Relaxed structures: Pb3GeTe4

In Pb3GeTe4, every Te atom was replaced by S or Se. Each began in the structure of Pb3GeTe4, and the atoms and the lattice relaxed within its symmetry.

Pb3GeTe4 (P4/mmm), unstable to distortion according to a learned potential, relaxed in r2SCAN (VASP):
{"group": "P4/mmm", "cell": {"a": 4.535, "c": 12.839}, "sites": [["Ge", "1a", 0, 0, 0], ["Pb", "1b", 0, 0, 0.5], ["Pb", "2h", 0.5, 0.5, 0.2465], ["Te", "1c", 0.5, 0.5, 0], ["Te", "1d", 0.5, 0.5, 0.5], ["Te", "2g", 0, 0, 0.2381]]}

Pb3GeTe4 (P4/mmm), unstable to distortion according to a learned potential, relaxed in PBEsol (Quantum ESPRESSO):
{"group": "P4/mmm", "cell": {"a": 4.47, "c": 12.656}, "sites": [["Ge", "1a", 0, 0, 0], ["Pb", "1b", 0, 0, 0.5], ["Pb", "2h", 0.5, 0.5, 0.2472], ["Te", "1c", 0.5, 0.5, 0], ["Te", "1d", 0.5, 0.5, 0.5], ["Te", "2g", 0, 0, 0.238]]}

Pb3GeTe4 (P4/mmm), unstable to distortion according to a learned potential, relaxed in LAK (VASP):
{"group": "P4/mmm", "cell": {"a": 4.649, "c": 13.171}, "sites": [["Ge", "1a", 0, 0, 0], ["Pb", "1b", 0, 0, 0.5], ["Pb", "2h", 0.5, 0.5, 0.2454], ["Te", "1c", 0.5, 0.5, 0], ["Te", "1d", 0.5, 0.5, 0.5], ["Te", "2g", 0, 0, 0.2374]]}

Pb3GeTe4 (P4/mmm), unstable to distortion according to a learned potential, relaxed in LDA (CP2K):
{"group": "P4/mmm", "cell": {"a": 4.422, "c": 12.519}, "sites": [["Ge", "1a", 0, 0, 0], ["Pb", "1b", 0, 0, 0.5], ["Pb", "2h", 0.5, 0.5, 0.2476], ["Te", "1c", 0.5, 0.5, 0], ["Te", "1d", 0.5, 0.5, 0.5], ["Te", "2g", 0, 0, 0.2397]]}

Pb3GeS4 (P4/mmm), unstable to distortion according to a learned potential, relaxed in r2SCAN (VASP):
{"group": "P4/mmm", "cell": {"a": 4.142, "c": 11.733}, "sites": [["Ge", "1a", 0, 0, 0], ["Pb", "1b", 0, 0, 0.5], ["Pb", "2h", 0.5, 0.5, 0.2426], ["S", "1c", 0.5, 0.5, 0], ["S", "1d", 0.5, 0.5, 0.5], ["S", "2g", 0, 0, 0.2339]]}

Pb3GeS4 (P4/mmm), unstable to distortion according to a learned potential, relaxed in PBEsol (Quantum ESPRESSO):
{"group": "P4/mmm", "cell": {"a": 4.085, "c": 11.582}, "sites": [["Ge", "1a", 0, 0, 0], ["Pb", "1b", 0, 0, 0.5], ["Pb", "2h", 0.5, 0.5, 0.2437], ["S", "1c", 0.5, 0.5, 0], ["S", "1d", 0.5, 0.5, 0.5], ["S", "2g", 0, 0, 0.2347]]}

Pb3GeS4 (P4/mmm), unstable to distortion according to a learned potential, relaxed in LDA (CP2K):
{"group": "P4/mmm", "cell": {"a": 4.026, "c": 11.421}, "sites": [["Ge", "1a", 0, 0, 0], ["Pb", "1b", 0, 0, 0.5], ["Pb", "2h", 0.5, 0.5, 0.2447], ["S", "1c", 0.5, 0.5, 0], ["S", "1d", 0.5, 0.5, 0.5], ["S", "2g", 0, 0, 0.2364]]}

Pb3GeSe4 (P4/mmm), unstable to distortion according to a learned potential, relaxed in r2SCAN (VASP):
{"group": "P4/mmm", "cell": {"a": 4.286, "c": 12.144}, "sites": [["Ge", "1a", 0, 0, 0], ["Pb", "1b", 0, 0, 0.5], ["Pb", "2h", 0.5, 0.5, 0.2443], ["Se", "1c", 0.5, 0.5, 0], ["Se", "1d", 0.5, 0.5, 0.5], ["Se", "2g", 0, 0, 0.2361]]}

Pb3GeSe4 (P4/mmm), unstable to distortion according to a learned potential, relaxed in PBEsol (Quantum ESPRESSO):
{"group": "P4/mmm", "cell": {"a": 4.226, "c": 11.985}, "sites": [["Ge", "1a", 0, 0, 0], ["Pb", "1b", 0, 0, 0.5], ["Pb", "2h", 0.5, 0.5, 0.2454], ["Se", "1c", 0.5, 0.5, 0], ["Se", "1d", 0.5, 0.5, 0.5], ["Se", "2g", 0, 0, 0.2367]]}

Pb3GeSe4 (P4/mmm), unstable to distortion according to a learned potential, relaxed in LAK (VASP):
{"group": "P4/mmm", "cell": {"a": 4.382, "c": 12.406}, "sites": [["Ge", "1a", 0, 0, 0], ["Pb", "1b", 0, 0, 0.5], ["Pb", "2h", 0.5, 0.5, 0.2432], ["Se", "1c", 0.5, 0.5, 0], ["Se", "1d", 0.5, 0.5, 0.5], ["Se", "2g", 0, 0, 0.2362]]}

Pb3GeSe4 (P4/mmm), unstable to distortion according to a learned potential, relaxed in LDA (CP2K):
{"group": "P4/mmm", "cell": {"a": 4.168, "c": 11.819}, "sites": [["Ge", "1a", 0, 0, 0], ["Pb", "1b", 0, 0, 0.5], ["Pb", "2h", 0.5, 0.5, 0.2461], ["Se", "1c", 0.5, 0.5, 0], ["Se", "1d", 0.5, 0.5, 0.5], ["Se", "2g", 0, 0, 0.2382]]}
